Relaxed structures: Th2Al2C3

Films of Th2Al2C3 with (010) faces were cut to different thicknesses. Each has the bulk's composition, and bare surfaces. The in-plane lattice was held at the bulk's, and all atoms relaxed.

The (010) surface of Th2Al2C3 (Pnnm), 5.8 Å film, relaxed in r2SCAN:
7
Lattice="3.5091 0 0 0 5.4341 0 0 0 17.3464" pbc="T T F"
Al 0 1.24 7.108
C 1.755 1.871 7.162
Th 1.755 4.185 7.492
C 0 0 8.673
Th 1.755 1.249 9.855
C 1.755 3.563 10.184
Al 0 4.194 10.239

The (010) surface of Th2Al2C3 (Pnnm), 5.8 Å film, relaxed in PBEsol:
7
Lattice="3.4833 0 0 0 5.371 0 0 0 17.3464" pbc="T T F"
Al 0 1.216 7.095
C 1.742 1.838 7.19
Th 1.742 4.131 7.516
C 0 0 8.673
Th 1.742 1.24 9.83
C 1.742 3.533 10.156
Al 0 4.155 10.252

The (010) surface of Th2Al2C3 (Pnnm), 5.8 Å film, relaxed in r2SCAN+SOC:
7
Lattice="3.508 0 0 0 5.4293 0 0 0 17.3464" pbc="T T F"
Al 0 1.237 7.103
C 1.754 1.869 7.157
Th 1.754 4.179 7.495
C 0 0 8.673
Th 1.754 1.25 9.851
C 1.754 3.56 10.19
Al 0 4.192 10.244

The (010) surface of Th2Al2C3 (Pnnm), 11.5 Å film, relaxed in r2SCAN:
14
Lattice="3.5091 0 0 0 5.4341 0 0 0 23.1045" pbc="T T F"
C 1.755 2.001 6.893
Th 1.755 4.538 7.038
Al 0 1.705 7.659
C 0 5.256 8.508
Al 0 3.63 9.723
Th 1.755 0.946 10.325
C 1.755 3.661 10.848
C 0 0.944 12.257
Th 0 3.663 12.78
Al 1.755 0.913 13.381
C 1.755 2.539 14.596
Al 1.755 4.422 15.445
Th 0 1.821 16.067
C 0 4.718 16.211

The (010) surface of Th2Al2C3 (Pnnm), 11.5 Å film, relaxed in PBEsol:
14
Lattice="3.4833 0 0 0 5.371 0 0 0 23.1045" pbc="T T F"
C 1.742 1.935 6.856
Th 1.742 4.488 7.096
Al 0 1.698 7.646
C 0 5.248 8.58
Al 0 3.597 9.732
Th 1.742 0.923 10.338
C 1.742 3.595 10.852
C 0 0.909 12.253
Th 0 3.608 12.766
Al 1.742 0.912 13.373
C 1.742 2.563 14.525
Al 1.742 4.383 15.458
Th 0 1.803 16.009
C 0 4.621 16.249

The (010) surface of Th2Al2C3 (Pnnm), 11.5 Å film, relaxed in r2SCAN+SOC:
14
Lattice="3.508 0 0 0 5.4293 0 0 0 23.1045" pbc="T T F"
C 1.754 1.997 6.89
Th 1.754 4.534 7.042
Al 0 1.704 7.658
C 0 5.254 8.514
Al 0 3.627 9.725
Th 1.754 0.946 10.325
C 1.754 3.656 10.85
C 0 0.941 12.254
Th 0 3.661 12.78
Al 1.754 0.912 13.379
C 1.754 2.539 14.591
Al 1.754 4.419 15.446
Th 0 1.819 16.063
C 0 4.711 16.215

The (010) surface of Th2Al2C3 (Pnnm), 17.3 Å film, relaxed in r2SCAN:
21
Lattice="3.5091 0 0 0 5.4341 0 0 0 28.8626" pbc="T T F"
C 1.755 1.993 6.865
Th 1.755 4.535 7.03
Al 0 1.703 7.635
C 0 5.266 8.504
Al 0 3.624 9.689
Th 1.755 0.945 10.333
C 1.755 3.65 10.821
C 0 0.927 12.251
Th 0 3.684 12.732
Al 1.755 1.019 13.422
C 1.755 2.717 14.431
Al 1.755 4.415 15.441
Th 0 1.75 16.13
C 0 4.507 16.611
C 1.755 1.784 18.042
Th 1.755 4.489 18.53
Al 0 1.81 19.174
C 0 0.168 20.359
Al 0 3.731 21.228
Th 1.755 0.899 21.833
C 1.755 3.441 21.998

The (010) surface of Th2Al2C3 (Pnnm), 17.3 Å film, relaxed in PBEsol:
21
Lattice="3.4833 0 0 0 5.371 0 0 0 28.8626" pbc="T T F"
C 1.742 1.944 6.852
Th 1.742 4.498 7.103
Al 0 1.708 7.644
C 0 5.269 8.592
Al 0 3.608 9.72
Th 1.742 0.934 10.365
C 1.742 3.596 10.843
C 0 0.915 12.258
Th 0 3.632 12.745
Al 1.742 0.99 13.426
C 1.742 2.686 14.431
Al 1.742 4.381 15.437
Th 0 1.739 16.118
C 0 4.456 16.604
C 1.742 1.775 18.02
Th 1.742 4.437 18.498
Al 0 1.763 19.142
C 0 0.102 20.271
Al 0 3.663 21.218
Th 1.742 0.873 21.759
C 1.742 3.427 22.011

The (010) surface of Th2Al2C3 (Pnnm), 17.3 Å film, relaxed in r2SCAN+SOC:
21
Lattice="3.508 0 0 0 5.4293 0 0 0 28.8626" pbc="T T F"
C 1.754 1.989 6.867
Th 1.754 4.529 7.035
Al 0 1.701 7.639
C 0 5.26 8.51
Al 0 3.619 9.693
Th 1.754 0.944 10.335
C 1.754 3.647 10.827
C 0 0.925 12.251
Th 0 3.683 12.734
Al 1.754 1.017 13.423
C 1.754 2.715 14.431
Al 1.754 4.413 15.44
Th 0 1.747 16.128
C 0 4.505 16.611
C 1.754 1.783 18.035
Th 1.754 4.486 18.528
Al 0 1.811 19.169
C 0 0.17 20.353
Al 0 3.728 21.224
Th 1.754 0.9 21.828
C 1.754 3.44 21.996
